Relaxed structures: Ti3In

Biaxial strain was applied to Ti3In in the (0001) plane. Positive strain is tensile. The atoms and the rest of the lattice relaxed, so that the only stress is the imposed one.

Ti3In (P63/mmc), relaxed in SOGGA11 (VASP):
{"group": "P6_3/mmc", "cell": {"a": 6.021, "c": 4.856}, "sites": [["In", "2d", "1/3", "2/3", 0.75], ["Ti", "6h", 0.1644, 0.3288, 0.25]]}

Ti3In (P63/mmc), relaxed in MS2 (VASP):
{"group": "P6_3/mmc", "cell": {"a": 5.869, "c": 4.757}, "sites": [["In", "2d", "1/3", "2/3", 0.75], ["Ti", "6h", 0.1653, 0.3307, 0.25]]}

Ti3In (P63/mmc), -1% biaxial strain in the (0001) plane, relaxed in r2SCAN (VASP):
{"group": "P6_3/mmc", "cell": {"a": 5.844, "c": 4.802}, "sites": [["In", "2d", "1/3", "2/3", 0.75], ["Ti", "6h", 0.166, 0.332, 0.25]]}

Ti3In (P63/mmc), -1% biaxial strain in the (0001) plane, relaxed in PBEsol (GPAW):
{"group": "P6_3/mmc", "cell": {"a": 5.771, "c": 4.758}, "sites": [["In", "2d", "1/3", "2/3", 0.75], ["Ti", "6h", 0.1654, 0.3309, 0.25]]}

Ti3In (P63/mmc), -1% biaxial strain in the (0001) plane, relaxed in SOGGA11 (VASP):
{"group": "P6_3/mmc", "cell": {"a": 5.961, "c": 4.886}, "sites": [["In", "2d", "1/3", "2/3", 0.75], ["Ti", "6h", 0.165, 0.3299, 0.25]]}

Ti3In (P63/mmc), -0.5% biaxial strain in the (0001) plane, relaxed in r2SCAN (VASP):
{"group": "P6_3/mmc", "cell": {"a": 5.873, "c": 4.788}, "sites": [["In", "2d", "1/3", "2/3", 0.75], ["Ti", "6h", 0.1658, 0.3316, 0.25]]}

Ti3In (P63/mmc), -0.5% biaxial strain in the (0001) plane, relaxed in PBEsol (GPAW):
{"group": "P6_3/mmc", "cell": {"a": 5.8, "c": 4.743}, "sites": [["In", "2d", "1/3", "2/3", 0.75], ["Ti", "6h", 0.1652, 0.3304, 0.25]]}

Ti3In (P63/mmc), -0.5% biaxial strain in the (0001) plane, relaxed in SOGGA11 (VASP):
{"group": "P6_3/mmc", "cell": {"a": 5.991, "c": 4.871}, "sites": [["In", "2d", "1/3", "2/3", 0.75], ["Ti", "6h", 0.1647, 0.3294, 0.25]]}

Ti3In (P63/mmc), +0.5% biaxial strain in the (0001) plane, relaxed in r2SCAN (VASP):
{"group": "P6_3/mmc", "cell": {"a": 5.932, "c": 4.76}, "sites": [["In", "2d", "1/3", "2/3", 0.75], ["Ti", "6h", 0.1653, 0.3307, 0.25]]}

Ti3In (P63/mmc), +0.5% biaxial strain in the (0001) plane, relaxed in PBEsol (GPAW):
{"group": "P6_3/mmc", "cell": {"a": 5.858, "c": 4.714}, "sites": [["In", "2d", "1/3", "2/3", 0.75], ["Ti", "6h", 0.1647, 0.3294, 0.25]]}

Ti3In (P63/mmc), +0.5% biaxial strain in the (0001) plane, relaxed in SOGGA11 (VASP):
{"group": "P6_3/mmc", "cell": {"a": 6.051, "c": 4.841}, "sites": [["In", "2d", "1/3", "2/3", 0.75], ["Ti", "6h", 0.1641, 0.3283, 0.25]]}

Ti3In (P63/mmc), +1% biaxial strain in the (0001) plane, relaxed in r2SCAN (VASP):
{"group": "P6_3/mmc", "cell": {"a": 5.962, "c": 4.746}, "sites": [["In", "2d", "1/3", "2/3", 0.75], ["Ti", "6h", 0.1651, 0.3302, 0.25]]}

Ti3In (P63/mmc), +1% biaxial strain in the (0001) plane, relaxed in PBEsol (GPAW):
{"group": "P6_3/mmc", "cell": {"a": 5.887, "c": 4.699}, "sites": [["In", "2d", "1/3", "2/3", 0.75], ["Ti", "6h", 0.1645, 0.329, 0.25]]}

Ti3In (P63/mmc), +1% biaxial strain in the (0001) plane, relaxed in SOGGA11 (VASP):
{"group": "P6_3/mmc", "cell": {"a": 6.081, "c": 4.826}, "sites": [["In", "2d", "1/3", "2/3", 0.75], ["Ti", "6h", 0.1638, 0.3277, 0.25]]}

Ti3In (P63/mmc), +1% biaxial strain in the (0001) plane, relaxed in MS2 (VASP):
{"group": "P6_3/mmc", "cell": {"a": 5.933, "c": 4.729}, "sites": [["In", "2d", "1/3", "2/3", 0.75], ["Ti", "6h", 0.1645, 0.3291, 0.25]]}

Ti3In (P63/mmc), +1% biaxial strain in the (0001) plane, other dimensions held, relaxed in r2SCAN (VASP):
{"group": "P6_3/mmc", "cell": {"a": 5.962, "c": 4.774}, "sites": [["In", "2d", "1/3", "2/3", 0.75], ["Ti", "6h", 0.1652, 0.3305, 0.25]]}

Ti3In (P63/mmc), +1% biaxial strain in the (0001) plane, other dimensions held, relaxed in PBEsol (GPAW):
{"group": "P6_3/mmc", "cell": {"a": 5.887, "c": 4.729}, "sites": [["In", "2d", "1/3", "2/3", 0.75], ["Ti", "6h", 0.1646, 0.3292, 0.25]]}

Ti3In (P63/mmc), +1% biaxial strain in the (0001) plane, other dimensions held, relaxed in SOGGA11 (VASP):
{"group": "P6_3/mmc", "cell": {"a": 6.081, "c": 4.856}, "sites": [["In", "2d", "1/3", "2/3", 0.75], ["Ti", "6h", 0.164, 0.3279, 0.25]]}
